Relaxed structures: Rb12IClBr10

Hydrostatic pressure was applied to Rb12IClBr10. The atoms and the lattice relaxed at each pressure.

Rb12IClBr10 (C2/m), at 1.5 GPa, relaxed in r2SCAN (VASP):
{"group": "C2/m", "cell": {"a": 18.089, "b": 8.085, "c": 11.416, "beta": 108.38}, "sites": [["Br", "2a", 0, 0, 0], ["Br", "2d", 0, 0.5, 0.5], ["Br", "4i", 0.1657, 0.5, 0.8307], ["Br", "4i", 0.1665, 0, 0.8318], ["Br", "4i", 0.1673, 0, 0.3351], ["Br", "4i", 0.1675, 0.5, 0.3357], ["Cl", "2c", 0, 0, 0.5], ["I", "2b", 0, 0.5, 0], ["Rb", "8j", 0.0004, 0.2421, 0.2581], ["Rb", "8j", 0.1653, 0.2475, 0.5819], ["Rb", "8j", 0.1698, 0.2448, 0.0857]]}

Rb12IClBr10 (C2/m), at 1.5 GPa, relaxed in PBEsol (GPAW):
{"group": "C2/m", "cell": {"a": 17.846, "b": 7.975, "c": 11.26, "beta": 108.38}, "sites": [["Br", "2a", 0, 0, 0], ["Br", "2d", 0, 0.5, 0.5], ["Br", "4i", 0.1655, 0.5, 0.8309], ["Br", "4i", 0.1666, 0, 0.8319], ["Br", "4i", 0.1673, 0.5, 0.3354], ["Br", "4i", 0.1675, 0, 0.3351], ["Cl", "2c", 0, 0, 0.5], ["I", "2b", 0, 0.5, 0], ["Rb", "8j", 0.0004, 0.2423, 0.2579], ["Rb", "8j", 0.1653, 0.2475, 0.5819], ["Rb", "8j", 0.1697, 0.2449, 0.0856]]}

Rb12IClBr10 (C2/m), at 3 GPa, relaxed in r2SCAN (VASP):
{"group": "C2/m", "cell": {"a": 17.76, "b": 7.939, "c": 11.214, "beta": 108.4}, "sites": [["Br", "2a", 0, 0, 0], ["Br", "2d", 0, 0.5, 0.5], ["Br", "4i", 0.165, 0.5, 0.8307], ["Br", "4i", 0.1665, 0, 0.832], ["Br", "4i", 0.1674, 0.5, 0.3353], ["Br", "4i", 0.1679, 0, 0.3352], ["Cl", "2c", 0, 0, 0.5], ["I", "2b", 0, 0.5, 0], ["Rb", "8j", 0.0007, 0.2418, 0.2582], ["Rb", "8j", 0.165, 0.2473, 0.5819], ["Rb", "8j", 0.17, 0.2447, 0.0856]]}

Rb12IClBr10 (C2/m), at 3 GPa, relaxed in PBEsol (GPAW):
{"group": "C2/m", "cell": {"a": 17.521, "b": 7.832, "c": 11.062, "beta": 108.39}, "sites": [["Br", "2a", 0, 0, 0], ["Br", "2d", 0, 0.5, 0.5], ["Br", "4i", 0.1648, 0.5, 0.8309], ["Br", "4i", 0.1665, 0, 0.8321], ["Br", "4i", 0.1673, 0.5, 0.335], ["Br", "4i", 0.1681, 0, 0.3352], ["Cl", "2c", 0, 0, 0.5], ["I", "2b", 0, 0.5, 0], ["Rb", "8j", 0.0007, 0.2419, 0.258], ["Rb", "8j", 0.165, 0.2473, 0.5819], ["Rb", "8j", 0.1699, 0.2448, 0.0856]]}

Rb12IClBr10 (C2/m), at 4.5 GPa, relaxed in r2SCAN (VASP):
{"group": "C2/m", "cell": {"a": 17.503, "b": 7.825, "c": 11.055, "beta": 108.4}, "sites": [["Br", "2a", 0, 0, 0], ["Br", "2d", 0, 0.5, 0.5], ["Br", "4i", 0.1645, 0.5, 0.8307], ["Br", "4i", 0.1664, 0, 0.8321], ["Br", "4i", 0.1674, 0.5, 0.335], ["Br", "4i", 0.1684, 0, 0.3353], ["Cl", "2c", 0, 0, 0.5], ["I", "2b", 0, 0.5, 0], ["Rb", "8j", 0.0009, 0.2415, 0.2583], ["Rb", "8j", 0.1648, 0.2471, 0.5819], ["Rb", "8j", 0.1702, 0.2445, 0.0856]]}

Rb12IClBr10 (C2/m), at 4.5 GPa, relaxed in PBEsol (GPAW):
{"group": "C2/m", "cell": {"a": 17.266, "b": 7.719, "c": 10.905, "beta": 108.4}, "sites": [["Br", "2a", 0, 0, 0], ["Br", "2d", 0, 0.5, 0.5], ["Br", "4i", 0.1643, 0.5, 0.8309], ["Br", "4i", 0.1665, 0, 0.8322], ["Br", "4i", 0.1672, 0.5, 0.3347], ["Br", "4i", 0.1686, 0, 0.3353], ["Cl", "2c", 0, 0, 0.5], ["I", "2b", 0, 0.5, 0], ["Rb", "8j", 0.0009, 0.2416, 0.2582], ["Rb", "8j", 0.1648, 0.2471, 0.5819], ["Rb", "8j", 0.1701, 0.2446, 0.0856]]}
